Relaxed structures: Bi3SbV4O16

Biaxial strain was applied to Bi3SbV4O16 in the (100) plane. Positive strain is tensile. Indices refer to the conventional cell of the ordered crystal (P2). The atoms and the rest of the lattice relaxed, so that the only stress is the imposed one.

Bi3SbV4O16 (P2), relaxed in r2SCAN (VASP):
{"group": "P2", "cell": {"a": 5.016, "b": 12.0, "c": 5.298, "beta": 90.19}, "sites": [["Bi", "1b", 0, 0.1213, 0.5], ["Bi", "1c", 0.5, 0.3898, 0], ["Bi", "1d", 0.5, 0.6202, 0.5], ["O", "2e", 0.1445, 0.3032, 0.7074], ["O", "2e", 0.1511, 0.6894, 0.2107], ["O", "2e", 0.2309, 0.0327, 0.8384], ["O", "2e", 0.2485, 0.9676, 0.3223], ["O", "2e", 0.2554, 0.463, 0.3362], ["O", "2e", 0.2561, 0.5332, 0.8335], ["O", "2e", 0.3472, 0.8073, 0.7003], ["O", "2e", 0.3612, 0.1885, 0.2112], ["Sb", "1a", 0, 0.9036, 0], ["V", "1a", 0, 0.6069, 0], ["V", "1b", 0, 0.392, 0.5], ["V", "1c", 0.5, 0.1032, 0], ["V", "1d", 0.5, 0.8931, 0.5]]}

Bi3SbV4O16 (P2), relaxed in PBEsol (VASP):
{"group": "P2", "cell": {"a": 5.013, "b": 11.849, "c": 5.266, "beta": 90.05}, "sites": [["Bi", "1b", 0, 0.1212, 0.5], ["Bi", "1c", 0.5, 0.3865, 0], ["Bi", "1d", 0.5, 0.6211, 0.5], ["O", "2e", 0.1466, 0.3033, 0.7066], ["O", "2e", 0.1522, 0.693, 0.2074], ["O", "2e", 0.2336, 0.0312, 0.8344], ["O", "2e", 0.2487, 0.9671, 0.3195], ["O", "2e", 0.2546, 0.5331, 0.8302], ["O", "2e", 0.2553, 0.4647, 0.3326], ["O", "2e", 0.3444, 0.8066, 0.7006], ["O", "2e", 0.3583, 0.1898, 0.2094], ["Sb", "1a", 0, 0.897, 0], ["V", "1a", 0, 0.6071, 0], ["V", "1b", 0, 0.3936, 0.5], ["V", "1c", 0.5, 0.1018, 0], ["V", "1d", 0.5, 0.8941, 0.5]]}

Bi3SbV4O16 (P2), -1.6% biaxial strain in the (100) plane, relaxed in r2SCAN (VASP):
{"group": "P2", "cell": {"a": 5.078, "b": 11.809, "c": 5.213, "beta": 90.16}, "sites": [["Bi", "1b", 0, 0.123, 0.5], ["Bi", "1c", 0.5, 0.3869, 0], ["Bi", "1d", 0.5, 0.6221, 0.5], ["O", "2e", 0.1426, 0.3029, 0.7099], ["O", "2e", 0.1492, 0.6919, 0.2117], ["O", "2e", 0.2323, 0.0315, 0.8354], ["O", "2e", 0.2499, 0.9675, 0.3193], ["O", "2e", 0.2539, 0.5327, 0.8305], ["O", "2e", 0.2544, 0.464, 0.333], ["O", "2e", 0.3492, 0.8063, 0.7035], ["O", "2e", 0.363, 0.1893, 0.2131], ["Sb", "1a", 0, 0.8997, 0], ["V", "1a", 0, 0.6065, 0], ["V", "1b", 0, 0.3941, 0.5], ["V", "1c", 0.5, 0.1012, 0], ["V", "1d", 0.5, 0.8942, 0.5]]}

Bi3SbV4O16 (P2), -1.6% biaxial strain in the (100) plane, relaxed in PBEsol (VASP):
{"group": "P2", "cell": {"a": 5.077, "b": 11.658, "c": 5.182, "beta": 90.01}, "sites": [["Bi", "1b", 0, 0.1223, 0.5], ["Bi", "1c", 0.5, 0.3832, 0], ["Bi", "1d", 0.5, 0.6226, 0.5], ["O", "2e", 0.1448, 0.3034, 0.7089], ["O", "2e", 0.1503, 0.6957, 0.2076], ["O", "2e", 0.2358, 0.0298, 0.8307], ["O", "2e", 0.2501, 0.9672, 0.3162], ["O", "2e", 0.2519, 0.5325, 0.8267], ["O", "2e", 0.254, 0.466, 0.3287], ["O", "2e", 0.346, 0.8059, 0.7035], ["O", "2e", 0.3597, 0.1906, 0.2109], ["Sb", "1a", 0, 0.8923, 0], ["V", "1a", 0, 0.6064, 0], ["V", "1b", 0, 0.3959, 0.5], ["V", "1c", 0.5, 0.0997, 0], ["V", "1d", 0.5, 0.8955, 0.5]]}

Bi3SbV4O16 (P2), -0.8% biaxial strain in the (100) plane, relaxed in r2SCAN (VASP):
{"group": "P2", "cell": {"a": 5.047, "b": 11.905, "c": 5.256, "beta": 90.17}, "sites": [["Bi", "1b", 0, 0.1222, 0.5], ["Bi", "1c", 0.5, 0.3884, 0], ["Bi", "1d", 0.5, 0.6213, 0.5], ["O", "2e", 0.1436, 0.3029, 0.7086], ["O", "2e", 0.1501, 0.6906, 0.2114], ["O", "2e", 0.2315, 0.0321, 0.837], ["O", "2e", 0.2492, 0.9675, 0.3209], ["O", "2e", 0.2548, 0.4635, 0.3347], ["O", "2e", 0.2551, 0.533, 0.8322], ["O", "2e", 0.3483, 0.8067, 0.7019], ["O", "2e", 0.362, 0.189, 0.2121], ["Sb", "1a", 0, 0.9018, 0], ["V", "1a", 0, 0.6068, 0], ["V", "1b", 0, 0.3929, 0.5], ["V", "1c", 0.5, 0.1023, 0], ["V", "1d", 0.5, 0.8936, 0.5]]}

Bi3SbV4O16 (P2), -0.8% biaxial strain in the (100) plane, relaxed in PBEsol (VASP):
{"group": "P2", "cell": {"a": 5.044, "b": 11.753, "c": 5.225, "beta": 90.01}, "sites": [["Bi", "1b", 0, 0.122, 0.5], ["Bi", "1c", 0.5, 0.3848, 0], ["Bi", "1d", 0.5, 0.6219, 0.5], ["O", "2e", 0.1456, 0.3034, 0.7077], ["O", "2e", 0.1515, 0.6943, 0.2074], ["O", "2e", 0.2344, 0.0306, 0.8325], ["O", "2e", 0.2498, 0.9672, 0.3176], ["O", "2e", 0.2531, 0.5327, 0.8284], ["O", "2e", 0.2548, 0.4653, 0.3307], ["O", "2e", 0.3448, 0.8062, 0.7018], ["O", "2e", 0.359, 0.1902, 0.2101], ["Sb", "1a", 0, 0.8948, 0], ["V", "1a", 0, 0.6068, 0], ["V", "1b", 0, 0.3948, 0.5], ["V", "1c", 0.5, 0.1006, 0], ["V", "1d", 0.5, 0.8947, 0.5]]}

Bi3SbV4O16 (P2), +0.8% biaxial strain in the (100) plane, relaxed in r2SCAN (VASP):
{"group": "P2", "cell": {"a": 4.986, "b": 12.097, "c": 5.341, "beta": 90.2}, "sites": [["Bi", "1b", 0, 0.1202, 0.5], ["Bi", "1c", 0.5, 0.3912, 0], ["Bi", "1d", 0.5, 0.6189, 0.5], ["O", "2e", 0.146, 0.3036, 0.7059], ["O", "2e", 0.152, 0.6881, 0.2102], ["O", "2e", 0.2305, 0.0333, 0.8395], ["O", "2e", 0.2475, 0.9677, 0.3236], ["O", "2e", 0.2558, 0.4627, 0.3372], ["O", "2e", 0.2572, 0.5334, 0.8345], ["O", "2e", 0.3464, 0.808, 0.699], ["O", "2e", 0.3598, 0.188, 0.2101], ["Sb", "1a", 0, 0.9054, 0], ["V", "1a", 0, 0.6069, 0], ["V", "1b", 0, 0.3912, 0.5], ["V", "1c", 0.5, 0.1041, 0], ["V", "1d", 0.5, 0.8928, 0.5]]}

Bi3SbV4O16 (P2), +0.8% biaxial strain in the (100) plane, relaxed in PBEsol (VASP):
{"group": "P2", "cell": {"a": 4.983, "b": 11.943, "c": 5.309, "beta": 90.07}, "sites": [["Bi", "1b", 0, 0.1204, 0.5], ["Bi", "1c", 0.5, 0.3881, 0], ["Bi", "1d", 0.5, 0.6202, 0.5], ["O", "2e", 0.1476, 0.3034, 0.7054], ["O", "2e", 0.153, 0.6917, 0.2072], ["O", "2e", 0.2328, 0.0319, 0.8359], ["O", "2e", 0.2479, 0.9671, 0.3211], ["O", "2e", 0.2557, 0.5334, 0.8316], ["O", "2e", 0.2558, 0.4641, 0.3341], ["O", "2e", 0.3438, 0.807, 0.6993], ["O", "2e", 0.3574, 0.1894, 0.2086], ["Sb", "1a", 0, 0.8992, 0], ["V", "1a", 0, 0.6074, 0], ["V", "1b", 0, 0.3926, 0.5], ["V", "1c", 0.5, 0.1028, 0], ["V", "1d", 0.5, 0.8934, 0.5]]}

Bi3SbV4O16 (P2), +1.6% biaxial strain in the (100) plane, relaxed in r2SCAN (VASP):
{"group": "P2", "cell": {"a": 4.958, "b": 12.193, "c": 5.383, "beta": 90.22}, "sites": [["Bi", "1b", 0, 0.1186, 0.5], ["Bi", "1c", 0.5, 0.3923, 0], ["Bi", "1d", 0.5, 0.6171, 0.5], ["O", "2e", 0.1471, 0.3039, 0.7048], ["O", "2e", 0.1529, 0.6868, 0.2095], ["O", "2e", 0.2304, 0.034, 0.8407], ["O", "2e", 0.2464, 0.9679, 0.325], ["O", "2e", 0.2564, 0.4622, 0.3384], ["O", "2e", 0.258, 0.5334, 0.8355], ["O", "2e", 0.3457, 0.8089, 0.6979], ["O", "2e", 0.3586, 0.1878, 0.2091], ["Sb", "1a", 0, 0.9072, 0], ["V", "1a", 0, 0.6069, 0], ["V", "1b", 0, 0.3903, 0.5], ["V", "1c", 0.5, 0.1052, 0], ["V", "1d", 0.5, 0.8925, 0.5]]}

Bi3SbV4O16 (P2), +1.6% biaxial strain in the (100) plane, relaxed in PBEsol (VASP):
{"group": "P2", "cell": {"a": 4.954, "b": 12.038, "c": 5.351, "beta": 90.09}, "sites": [["Bi", "1b", 0, 0.1195, 0.5], ["Bi", "1c", 0.5, 0.3896, 0], ["Bi", "1d", 0.5, 0.619, 0.5], ["O", "2e", 0.1486, 0.3036, 0.7042], ["O", "2e", 0.154, 0.6904, 0.2069], ["O", "2e", 0.2321, 0.0327, 0.8373], ["O", "2e", 0.2472, 0.9671, 0.3225], ["O", "2e", 0.2563, 0.4635, 0.3355], ["O", "2e", 0.2568, 0.5336, 0.8329], ["O", "2e", 0.343, 0.8075, 0.698], ["O", "2e", 0.3564, 0.189, 0.2078], ["Sb", "1a", 0, 0.9014, 0], ["V", "1a", 0, 0.6075, 0], ["V", "1b", 0, 0.3916, 0.5], ["V", "1c", 0.5, 0.1038, 0], ["V", "1d", 0.5, 0.8929, 0.5]]}

Bi3SbV4O16 (P2), +1.6% biaxial strain in the (100) plane, other dimensions held, relaxed in r2SCAN (VASP):
{"group": "P2", "cell": {"a": 5.017, "b": 12.193, "c": 5.383, "beta": 90.19}, "sites": [["Bi", "1b", 0, 0.1177, 0.5], ["Bi", "1c", 0.5, 0.3934, 0], ["Bi", "1d", 0.5, 0.6159, 0.5], ["O", "2e", 0.145, 0.3042, 0.7047], ["O", "2e", 0.1509, 0.686, 0.2096], ["O", "2e", 0.2303, 0.0343, 0.841], ["O", "2e", 0.2464, 0.9682, 0.3256], ["O", "2e", 0.2559, 0.4622, 0.3386], ["O", "2e", 0.2581, 0.5333, 0.8356], ["O", "2e", 0.3488, 0.8093, 0.6983], ["O", "2e", 0.3606, 0.1875, 0.2091], ["Sb", "1a", 0, 0.9085, 0], ["V", "1a", 0, 0.6063, 0], ["V", "1b", 0, 0.3904, 0.5], ["V", "1c", 0.5, 0.105, 0], ["V", "1d", 0.5, 0.8929, 0.5]]}

Bi3SbV4O16 (P2), +1.6% biaxial strain in the (100) plane, other dimensions held, relaxed in PBEsol (VASP):
{"group": "P2", "cell": {"a": 5.014, "b": 12.038, "c": 5.351, "beta": 90.05}, "sites": [["Bi", "1b", 0, 0.119, 0.5], ["Bi", "1c", 0.5, 0.3907, 0], ["Bi", "1d", 0.5, 0.6181, 0.5], ["O", "2e", 0.1466, 0.3038, 0.704], ["O", "2e", 0.1521, 0.6894, 0.2071], ["O", "2e", 0.2321, 0.0331, 0.8375], ["O", "2e", 0.2475, 0.9673, 0.3229], ["O", "2e", 0.2556, 0.4634, 0.3356], ["O", "2e", 0.2568, 0.5334, 0.8328], ["O", "2e", 0.3457, 0.8078, 0.698], ["O", "2e", 0.3583, 0.1886, 0.2078], ["Sb", "1a", 0, 0.903, 0], ["V", "1a", 0, 0.6069, 0], ["V", "1b", 0, 0.3917, 0.5], ["V", "1c", 0.5, 0.1036, 0], ["V", "1d", 0.5, 0.8933, 0.5]]}
